Mn4OF6 (Ccce)

The starting structure is Materials Project mp-752976.

Method
VASP relaxed the atoms and the lattice in PBE+U, with PBE PAW potentials (O, F, Mn_pv), a 520 eV cutoff, Gaussian smearing of 0.05 eV, U = 3.9 eV on Mn d and 3×3×4 k-points along the computed cell's own vectors. r2SCAN was run once at that geometry, with no U, from the same starting spins. The spins are collinear and spin–orbit coupling is left out, so no moment has an orbital part. An atom's moment is the part within a sphere round it, so the atoms' moments needn't add up to the cell's. In a test, such moments on V to Ni lay typically 0.2 to 0.4 μB from measured ordered moments. In a test, a search of spin orders like the one below ended with antiparallel spins for three in four known antiferromagnets, and with parallel ones for seven in eight ferromagnets.

Computing times, on virtual CPUs of a shared server
Method | k-points | Work | Runs | Total CPU time
PBE+U (VASP) | 3×3×4 | 1 cell of 22 atoms, relaxed | 6 | 1.7 h
r2SCAN (VASP) | 3×3×4 | 1 cell of 22 atoms, fixed geometry | 1 | 42 min
A total includes any relaxation, mostly from another method's geometry, and further runs for band edges, spin states, other properties or references, whose cells and meshes can differ.

The relaxed crystal lies within 0.1 Å of the higher symmetry P42/nmc. In a test of crystals so near a higher symmetry, about one in twenty had stopped over 1 meV per atom short of its minimum. The PBE+U formation energy is against the pure elements, each relaxed by the same method but with no U on Mn. It includes the fitted corrections of Wang et al. (2021) that the Materials Project uses: −0.687 eV for each O, −0.462 eV for each F and −1.668 eV for each Mn. In a test on known compounds, such values lay typically 0.05 eV per atom from measured enthalpies, and over 0.18 in one case of ten. It doesn't show whether the crystal is stable against other compounds.

Results
Net spin moment of the 22-atom cell: PBE+U gives 0.00 μB, r2SCAN gives 0.00 μB
Formation energy: PBE+U gives −2.772 eV/atom
Volume: PBE+U gives 12.58 Å³ per atom

In PBE+U the state given has antiparallel spins that cancel, and a gap at the computed k-points. Its spins started with sizes of 5 μB on Mn. The crystal was first relaxed from a start with parallel spins, and two other patterns of signs were then tried at that geometry. The lower lay 22 meV per atom of Mn below the first state, so it was relaxed in its turn and is the one given. The first had parallel spins, with a net moment of 40.00 μB for this cell. An order that wasn't tried may lie lower. The relaxation kept the symmetry of the atoms and their starting spins. Any distortions of under 0.02 Å were then averaged out. The crystal started in the space group P42/nmc and ended in Ccce. That change may belong to this one state at 0 K, and need not be seen in a sample.

Structure
The crystal is orthorhombic (Ccce). Its 22-atom cell in POSCAR format:
Mn4OF6
1.0
7.272 -0.0033 0
-0.0033 7.272 0
0 0 5.2339
O F Mn
2 12 8
Direct
0.5 0.5 0.5
0 0 0
0 0.5 0.915
0 0.5 0.415
0.5 0 0.585
0.5 0 0.085
0.2913 0.7087 0
0.711 0.711 0
0.7087 0.2913 0
0.289 0.289 0
0.211 0.211 0.5
0.7913 0.2087 0.5
0.2087 0.7913 0.5
0.789 0.789 0.5
0.7502 0.5 0.6951
0 0.2502 0.1951
0.2502 0 0.8049
0.5 0.7502 0.3049
0 0.7498 0.1951
0.2498 0.5 0.6951
0.5 0.2498 0.3049
0.7498 0 0.8049

Spin moments in μB, in the same order of atoms:
PBE+U: 0.00 0.00 0.00 0.00 0.00 0.00 0.00 0.01 0.00 −0.01 0.01 0.00 0.00 −0.01 4.66 4.66 4.66 4.66 −4.66 −4.66 −4.66 −4.66
r2SCAN: 0.00 0.00 0.00 0.00 0.00 0.00 0.00 0.01 0.00 −0.01 0.01 0.00 0.00 −0.01 4.60 4.60 4.60 4.60 −4.60 −4.60 −4.60 −4.60